Relaxed structures: V4C

In V4C, every V atom was replaced by Ti or Ta. Each began in the structure of V4C, and the atoms and the lattice relaxed within its symmetry.

V4C (I41/amd), relaxed in PBEsol (our DFT code):
{"group": "I4_1/amd", "origin": 2, "cell": {"a": 6.519, "c": 5.443}, "sites": [["C", "4b", 0, 0.25, 0.375], ["V", "16h", 0, 0.0515, 0.7126]]}

V4C (I41/amd), relaxed in SOGGA (VASP):
{"group": "I4_1/amd", "origin": 2, "cell": {"a": 6.509, "c": 5.44}, "sites": [["C", "4b", 0, 0.25, 0.375], ["V", "16h", 0, 0.0514, 0.7127]]}

V4C (I41/amd), relaxed in HSE06 (our DFT code):
{"group": "I4_1/amd", "origin": 2, "cell": {"a": 6.514, "c": 5.464}, "sites": [["C", "4b", 0, 0.25, 0.375], ["V", "16h", 0, 0.0513, 0.7088]]}

V4C (I41/amd), relaxed in HSE03+SOC (our DFT code):
{"group": "I4_1/amd", "origin": 2, "cell": {"a": 6.519, "c": 5.466}, "sites": [["C", "4b", 0, 0.25, 0.375], ["V", "16h", 0, 0.0512, 0.7091]]}

Ti4C (I41/amd), relaxed in PBEsol (our DFT code):
{"group": "I4_1/amd", "origin": 2, "cell": {"a": 6.907, "c": 5.85}, "sites": [["C", "4b", 0, 0.25, 0.375], ["Ti", "16h", 0, 0.0537, 0.7078]]}

Ti4C (I41/amd), relaxed in SOGGA (VASP):
{"group": "I4_1/amd", "origin": 2, "cell": {"a": 6.893, "c": 5.849}, "sites": [["C", "4b", 0, 0.25, 0.375], ["Ti", "16h", 0, 0.0537, 0.7078]]}

Ti4C (I41/amd), relaxed in HSE06 (our DFT code):
{"group": "I4_1/amd", "origin": 2, "cell": {"a": 6.906, "c": 5.956}, "sites": [["C", "4b", 0, 0.25, 0.375], ["Ti", "16h", 0, 0.051, 0.7096]]}

Ti4C (I41/amd), relaxed in HSE03+SOC (our DFT code):
{"group": "I4_1/amd", "origin": 2, "cell": {"a": 6.926, "c": 5.927}, "sites": [["C", "4b", 0, 0.25, 0.375], ["Ti", "16h", 0, 0.0517, 0.7104]]}

Ta4C (I41/amd), unstable to distortion according to a learned potential, relaxed in PBEsol (our DFT code):
{"group": "I4_1/amd", "origin": 2, "cell": {"a": 7.129, "c": 6.046}, "sites": [["C", "4b", 0, 0.25, 0.375], ["Ta", "16h", 0, 0.0473, 0.7161]]}

Ta4C (I41/amd), unstable to distortion according to a learned potential, relaxed in SOGGA (VASP):
{"group": "I4_1/amd", "origin": 2, "cell": {"a": 7.118, "c": 6.039}, "sites": [["C", "4b", 0, 0.25, 0.375], ["Ta", "16h", 0, 0.0474, 0.7161]]}

Ta4C (I41/amd), unstable to distortion according to a learned potential, relaxed in HSE06 (our DFT code):
{"group": "I4_1/amd", "origin": 2, "cell": {"a": 7.153, "c": 6.087}, "sites": [["C", "4b", 0, 0.25, 0.375], ["Ta", "16h", 0, 0.0474, 0.7145]]}

Ta4C (I41/amd), unstable to distortion according to a learned potential, relaxed in HSE03+SOC (our DFT code):
{"group": "I4_1/amd", "origin": 2, "cell": {"a": 7.153, "c": 6.093}, "sites": [["C", "4b", 0, 0.25, 0.375], ["Ta", "16h", 0, 0.0472, 0.7149]]}

Ta4C (I41/amd), held on the lattice of V4C, relaxed in r2SCAN (our DFT code):
{"group": "I4_1/amd", "origin": 2, "cell": {"a": 6.557, "c": 5.484}, "sites": [["C", "4b", 0, 0.25, 0.375], ["Ta", "16h", 0, 0.0474, 0.7195]]}

Ta4C (I41/amd), held on the lattice of V4C, relaxed in PBEsol (our DFT code):
{"group": "I4_1/amd", "origin": 2, "cell": {"a": 6.519, "c": 5.443}, "sites": [["C", "4b", 0, 0.25, 0.375], ["Ta", "16h", 0, 0.0476, 0.7197]]}

Ta4C (I41/amd), held on the lattice of V4C, relaxed in SOGGA (VASP):
{"group": "I4_1/amd", "origin": 2, "cell": {"a": 6.509, "c": 5.44}, "sites": [["C", "4b", 0, 0.25, 0.375], ["Ta", "16h", 0, 0.0476, 0.7196]]}

Ta4C (I41/amd), held on the lattice of V4C, relaxed in HSE06 (our DFT code):
{"group": "I4_1/amd", "origin": 2, "cell": {"a": 6.514, "c": 5.464}, "sites": [["C", "4b", 0, 0.25, 0.375], ["Ta", "16h", 0, 0.0475, 0.7189]]}

Ta4C (I41/amd), held on the lattice of V4C, relaxed in HSE03+SOC (our DFT code):
{"group": "I4_1/amd", "origin": 2, "cell": {"a": 6.519, "c": 5.465}, "sites": [["C", "4b", 0, 0.25, 0.375], ["Ta", "16h", 0, 0.0473, 0.7191]]}
